GaAlSe3 (Imma)

This crystal was modelled from GaAlS3 (Imma; itself made from LaAlO3 by substitution) by replacing S by Se.

How was it computed?
PBEsol: plane-wave DFT (GPAW), gave the structure
PET-OMat-S: machine-learned potential, relaxed for itself

Computing times, on virtual CPUs of a shared server
Method | k-points | One run
PBEsol (GPAW) | 7×7×7 | 4 min on 2 CPUs
PET-OMat-S | n/a | under 1 s on 1 CPU
One run is the wall time to compute the 10-atom cell from scratch, at fixed geometry with those k-points, plus any analysis of its bands, orbitals and charges, which differs between methods.

A machine-learned potential finds that this structure, once disturbed, distorts and gains at least 224 meV per atom. The density of states is a broadened average over interpolated bands, and can be 20% or more from the value at the Fermi level itself.

Where are the atoms?
Orthorhombic, Imma (No. 74), with a = 6.902 Å, b = 10.166 Å, c = 6.087 Å
Al 4b (0, 0, 1/2)
Se 8g (1/4, 0.0879, 3/4), 4e (0, 1/4, 0.323)
Ga 4e (0, 3/4, 0.073)

What does the calculation predict?
Property | PBEsol | PET-OMat-S
Formation energy (eV/atom) | −0.502 | −0.485
Volume per atom (Å³) | 21.35 | 22.28
Density of states at E_F (states/eV per atom) | 0.21 | n/a

It has no band gap in PBEsol, and the states at the Fermi level are mainly Se p.

What is known of its stability?
At 0 K, PET-OMat-S finds it unstable against strain.